Relaxed structures: Ag2Cu3Al2

The amount of In in Ag2Cu3Al2 was varied, by putting it in place of one Al atom (site 3 of 4) in cells of 56 and 14 atoms. In each cell the atoms and the lattice relaxed.

Ag2Cu3Al2 (P3m1), relaxed in PBEsol (our DFT code):
{"group": "P3m1", "cell": {"a": 2.781, "c": 29.44}, "sites": [["Ag", "1b", "1/3", "2/3", 0.4611], ["Ag", "1b", "1/3", "2/3", 0.7371], ["Ag", "1c", "2/3", "1/3", 0.8197], ["Ag", "1c", "2/3", "1/3", 0.9739], ["Al", "1b", "1/3", "2/3", 0.0506], ["Al", "1b", "1/3", "2/3", 0.1854], ["Al", "1b", "1/3", "2/3", 0.321], ["Al", "1b", "1/3", "2/3", 0.8957], ["Cu", "1b", "1/3", "2/3", 0.5992], ["Cu", "1c", "2/3", "1/3", 0.1179], ["Cu", "1c", "2/3", "1/3", 0.2528], ["Cu", "1c", "2/3", "1/3", 0.3868], ["Cu", "1c", "2/3", "1/3", 0.5348], ["Cu", "1c", "2/3", "1/3", 0.6637]]}

Ag2Cu3Al2 (P3m1), relaxed in vdW-DF3-opt2 (Quantum ESPRESSO):
{"group": "P3m1", "cell": {"a": 2.803, "c": 29.556}, "sites": [["Ag", "1b", "1/3", "2/3", 0.4605], ["Ag", "1b", "1/3", "2/3", 0.7369], ["Ag", "1c", "2/3", "1/3", 0.82], ["Ag", "1c", "2/3", "1/3", 0.9749], ["Al", "1b", "1/3", "2/3", 0.0517], ["Al", "1b", "1/3", "2/3", 0.1857], ["Al", "1b", "1/3", "2/3", 0.3204], ["Al", "1b", "1/3", "2/3", 0.8964], ["Cu", "1b", "1/3", "2/3", 0.5988], ["Cu", "1c", "2/3", "1/3", 0.1186], ["Cu", "1c", "2/3", "1/3", 0.2527], ["Cu", "1c", "2/3", "1/3", 0.3858], ["Cu", "1c", "2/3", "1/3", 0.5345], ["Cu", "1c", "2/3", "1/3", 0.6631]]}

Ag2Cu3Al2 (P3m1), relaxed in SCAN (GPAW):
{"group": "P3m1", "cell": {"a": 2.802, "c": 29.256}, "sites": [["Ag", "1b", "1/3", "2/3", 0.4604], ["Ag", "1b", "1/3", "2/3", 0.7381], ["Ag", "1c", "2/3", "1/3", 0.8221], ["Ag", "1c", "2/3", "1/3", 0.9744], ["Al", "1b", "1/3", "2/3", 0.0508], ["Al", "1b", "1/3", "2/3", 0.1849], ["Al", "1b", "1/3", "2/3", 0.3198], ["Al", "1b", "1/3", "2/3", 0.8971], ["Cu", "1b", "1/3", "2/3", 0.5993], ["Cu", "1c", "2/3", "1/3", 0.1176], ["Cu", "1c", "2/3", "1/3", 0.252], ["Cu", "1c", "2/3", "1/3", 0.385], ["Cu", "1c", "2/3", "1/3", 0.5348], ["Cu", "1c", "2/3", "1/3", 0.6638]]}

Ag2Cu3Al2 (P3m1), relaxed in HSE06 (our DFT code):
{"group": "P3m1", "cell": {"a": 2.816, "c": 29.997}, "sites": [["Ag", "1b", "1/3", "2/3", 0.4601], ["Ag", "1b", "1/3", "2/3", 0.739], ["Ag", "1c", "2/3", "1/3", 0.8214], ["Ag", "1c", "2/3", "1/3", 0.9742], ["Al", "1b", "1/3", "2/3", 0.0502], ["Al", "1b", "1/3", "2/3", 0.1848], ["Al", "1b", "1/3", "2/3", 0.3201], ["Al", "1b", "1/3", "2/3", 0.8967], ["Cu", "1b", "1/3", "2/3", 0.5996], ["Cu", "1c", "2/3", "1/3", 0.1174], ["Cu", "1c", "2/3", "1/3", 0.2519], ["Cu", "1c", "2/3", "1/3", 0.3854], ["Cu", "1c", "2/3", "1/3", 0.5344], ["Cu", "1c", "2/3", "1/3", 0.6649]]}

In substituting for Al (site 3 of 4) in Ag2Cu3Al2 (P3m1), 6.25% In, relaxed in r2SCAN (our DFT code):
{"group": "P3m1", "cell": {"a": 5.603, "c": 29.742}, "sites": [["Ag", "1a", 0, 0, 0.46], ["Ag", "1a", 0, 0, 0.7371], ["Ag", "1c", "2/3", "1/3", 0.8199], ["Ag", "1c", "2/3", "1/3", 0.9736], ["Ag", "3d", 0.1666, 0.3333, 0.8199], ["Ag", "3d", 0.1667, 0.3333, 0.9734], ["Ag", "3d", 0.5001, 0.0003, 0.7374], ["Ag", "3d", 0.5005, 0.001, 0.4632], ["Al", "1a", 0, 0, 0.0498], ["Al", "1a", 0, 0, 0.1851], ["Al", "1a", 0, 0, 0.8957], ["Al", "3d", 0.0003, 0.5002, 0.0499], ["Al", "3d", 0.5, 0, 0.8956], ["Al", "3d", 0.5001, 0.0001, 0.321], ["Al", "3d", 0.5006, 0.0013, 0.1839], ["Cu", "1a", 0, 0, 0.6006], ["Cu", "1c", "2/3", "1/3", 0.1168], ["Cu", "1c", "2/3", "1/3", 0.2521], ["Cu", "1c", "2/3", "1/3", 0.3873], ["Cu", "1c", "2/3", "1/3", 0.5365], ["Cu", "1c", "2/3", "1/3", 0.6636], ["Cu", "3d", 0.0031, 0.5016, 0.5997], ["Cu", "3d", 0.1631, 0.3262, 0.5359], ["Cu", "3d", 0.1659, 0.3318, 0.117], ["Cu", "3d", 0.1679, 0.3359, 0.664], ["Cu", "3d", 0.1746, 0.3491, 0.2505], ["Cu", "3d", 0.1782, 0.3564, 0.3889], ["In", "1a", 0, 0, 0.3212]]}

In substituting for Al (site 3 of 4) in Ag2Cu3Al2 (P3m1), 6.25% In, relaxed in PBEsol (our DFT code):
{"group": "P3m1", "cell": {"a": 5.581, "c": 29.516}, "sites": [["Ag", "1a", 0, 0, 0.4608], ["Ag", "1a", 0, 0, 0.7374], ["Ag", "1c", "2/3", "1/3", 0.8194], ["Ag", "1c", "2/3", "1/3", 0.9727], ["Ag", "3d", 0.1666, 0.3333, 0.8194], ["Ag", "3d", 0.1667, 0.3333, 0.9725], ["Ag", "3d", 0.5001, 0.0002, 0.7375], ["Ag", "3d", 0.5005, 0.001, 0.4637], ["Al", "1a", 0, 0, 0.0489], ["Al", "1a", 0, 0, 0.1851], ["Al", "1a", 0, 0, 0.8947], ["Al", "3d", 0.0003, 0.5002, 0.0491], ["Al", "3d", 0.5, 0, 0.8947], ["Al", "3d", 0.5003, 0.0005, 0.3217], ["Al", "3d", 0.5007, 0.0014, 0.1838], ["Cu", "1a", 0, 0, 0.6009], ["Cu", "1c", "2/3", "1/3", 0.1163], ["Cu", "1c", "2/3", "1/3", 0.2523], ["Cu", "1c", "2/3", "1/3", 0.3884], ["Cu", "1c", "2/3", "1/3", 0.5366], ["Cu", "1c", "2/3", "1/3", 0.6643], ["Cu", "3d", 0.0027, 0.5014, 0.6001], ["Cu", "3d", 0.1636, 0.3271, 0.536], ["Cu", "3d", 0.1658, 0.3316, 0.1165], ["Cu", "3d", 0.1676, 0.3352, 0.6646], ["Cu", "3d", 0.1745, 0.349, 0.2508], ["Cu", "3d", 0.1774, 0.3547, 0.3898], ["In", "1a", 0, 0, 0.3217]]}

In substituting for Al (site 3 of 4) in Ag2Cu3Al2 (P3m1), 6.25% In, relaxed in vdW-DF3-opt2 (Quantum ESPRESSO):
{"group": "P3m1", "cell": {"a": 5.624, "c": 29.647}, "sites": [["Ag", "1a", 0, 0, 0.4598], ["Ag", "1a", 0, 0, 0.7372], ["Ag", "1c", "2/3", "1/3", 0.8196], ["Ag", "1c", "2/3", "1/3", 0.9736], ["Ag", "3d", 0.1666, 0.3333, 0.8196], ["Ag", "3d", 0.1667, 0.3333, 0.9734], ["Ag", "3d", 0.5001, 0.0003, 0.7374], ["Ag", "3d", 0.5006, 0.0011, 0.4633], ["Al", "1a", 0, 0, 0.0499], ["Al", "1a", 0, 0, 0.1854], ["Al", "1a", 0, 0, 0.8954], ["Al", "3d", 0.0005, 0.5003, 0.05], ["Al", "3d", 0.5, 0.0001, 0.8954], ["Al", "3d", 0.5003, 0.0006, 0.3212], ["Al", "3d", 0.5008, 0.0016, 0.1839], ["Cu", "1a", 0, 0, 0.6007], ["Cu", "1c", "2/3", "1/3", 0.1168], ["Cu", "1c", "2/3", "1/3", 0.2522], ["Cu", "1c", "2/3", "1/3", 0.3875], ["Cu", "1c", "2/3", "1/3", 0.5364], ["Cu", "1c", "2/3", "1/3", 0.6637], ["Cu", "3d", 0.0036, 0.5018, 0.5997], ["Cu", "3d", 0.1627, 0.3255, 0.5357], ["Cu", "3d", 0.1656, 0.3313, 0.1171], ["Cu", "3d", 0.1678, 0.3356, 0.6642], ["Cu", "3d", 0.175, 0.3499, 0.2505], ["Cu", "3d", 0.1784, 0.3568, 0.389], ["In", "1a", 0, 0, 0.3213]]}

In substituting for Al (site 3 of 4) in Ag2Cu3Al2 (P3m1), 6.25% In, relaxed in HSE06 (our DFT code):
{"group": "P3m1", "cell": {"a": 5.661, "c": 30.013}, "sites": [["Ag", "1a", 0, 0, 0.4598], ["Ag", "1a", 0, 0, 0.7392], ["Ag", "1c", "2/3", "1/3", 0.8214], ["Ag", "1c", "2/3", "1/3", 0.9736], ["Ag", "3d", 0.1667, 0.3333, 0.8214], ["Ag", "3d", 0.1667, 0.3333, 0.9734], ["Ag", "3d", 0.5001, 0.0002, 0.7394], ["Ag", "3d", 0.5005, 0.0009, 0.4623], ["Al", "1a", 0, 0, 0.0491], ["Al", "1a", 0, 0, 0.1842], ["Al", "1a", 0, 0, 0.8963], ["Al", "3d", 0.0004, 0.5002, 0.0492], ["Al", "3d", 0.5, 0, 0.8963], ["Al", "3d", 0.5001, 0.0001, 0.3202], ["Al", "3d", 0.5007, 0.0013, 0.183], ["Cu", "1a", 0, 0, 0.601], ["Cu", "1c", "2/3", "1/3", 0.116], ["Cu", "1c", "2/3", "1/3", 0.2511], ["Cu", "1c", "2/3", "1/3", 0.3864], ["Cu", "1c", "2/3", "1/3", 0.5359], ["Cu", "1c", "2/3", "1/3", 0.6654], ["Cu", "3d", 0.002, 0.501, 0.6004], ["Cu", "3d", 0.1644, 0.3288, 0.5354], ["Cu", "3d", 0.166, 0.332, 0.1161], ["Cu", "3d", 0.1676, 0.3352, 0.6657], ["Cu", "3d", 0.1744, 0.3488, 0.2494], ["Cu", "3d", 0.177, 0.354, 0.3879], ["In", "1a", 0, 0, 0.32]]}

In substituting for Al (site 3 of 4) in Ag2Cu3Al2 (P3m1), 25% In, relaxed in r2SCAN (our DFT code):
14
Lattice="2.8518 0 0 -1.4259 2.4697 0 0 0 29.6239" pbc="T T T"
Al 0 1.647 1.391
Cu 1.426 0.823 3.341
Al 0 1.647 5.303
Cu 1.426 0.823 7.232
In 0 1.647 9.509
Cu 1.426 0.823 11.722
Ag 0 1.647 13.869
Cu 1.426 0.823 16.018
Cu 0 1.647 17.864
Cu 1.426 0.823 19.711
Ag 0 1.647 21.856
Ag 1.426 0.823 24.284
Al 0 1.647 26.495
Ag 1.426 0.823 28.772

In substituting for Al (site 3 of 4) in Ag2Cu3Al2 (P3m1), 25% In, relaxed in PBEsol (our DFT code):
14
Lattice="2.8372 0 0 -1.4186 2.4571 0 0 0 29.4215" pbc="T T T"
Al 0 1.638 1.36
Cu 1.419 0.819 3.306
Al 0 1.638 5.265
Cu 1.419 0.819 7.19
In 0 1.638 9.454
Cu 1.419 0.819 11.653
Ag 0 1.638 13.779
Cu 1.419 0.819 15.904
Cu 0 1.638 17.751
Cu 1.419 0.819 19.6
Ag 0 1.638 21.721
Ag 1.419 0.819 24.115
Al 0 1.638 26.298
Ag 1.419 0.819 28.555

In substituting for Al (site 3 of 4) in Ag2Cu3Al2 (P3m1), 25% In, relaxed in vdW-DF3-opt2 (Quantum ESPRESSO):
14
Lattice="2.863 0 0 -1.4315 2.4795 0 0 0 29.5083" pbc="T T T"
Al 0 1.653 1.384
Cu 1.432 0.826 3.323
Al 0 1.653 5.274
Cu 1.432 0.826 7.19
In 0 1.653 9.466
Cu 1.432 0.826 11.677
Ag 0 1.653 13.816
Cu 1.432 0.826 15.955
Cu 0 1.653 17.801
Cu 1.432 0.826 19.647
Ag 0 1.653 21.783
Ag 1.432 0.826 24.195
Al 0 1.653 26.391
Ag 1.432 0.826 28.659

In substituting for Al (site 3 of 4) in Ag2Cu3Al2 (P3m1), 25% In, relaxed in SCAN (GPAW):
14
Lattice="2.856 0 0 -1.428 2.4734 0 0 0 29.2962" pbc="T T T"
Al 0 1.649 1.356
Cu 1.428 0.824 3.279
Al 0 1.649 5.22
Cu 1.428 0.824 7.117
In 0 1.649 9.38
Cu 1.428 0.824 11.57
Ag 0 1.649 13.705
Cu 1.428 0.824 15.842
Cu 0 1.649 17.682
Cu 1.428 0.824 19.522
Ag 0 1.649 21.655
Ag 1.428 0.824 24.077
Al 0 1.649 26.222
Ag 1.428 0.824 28.445

In substituting for Al (site 3 of 4) in Ag2Cu3Al2 (P3m1), 25% In, relaxed in HSE06 (our DFT code):
14
Lattice="2.8756 0 0 -1.4378 2.4903 0 0 0 30.0225" pbc="T T T"
Al 0 1.66 1.377
Cu 1.438 0.83 3.359
Al 0 1.66 5.354
Cu 1.438 0.83 7.304
In 0 1.66 9.621
Cu 1.438 0.83 11.858
Ag 0 1.66 14.028
Cu 1.438 0.83 16.206
Cu 0 1.66 18.124
Cu 1.438 0.83 20.04
Ag 0 1.66 22.216
Ag 1.438 0.83 24.653
Al 0 1.66 26.865
Ag 1.438 0.83 29.151
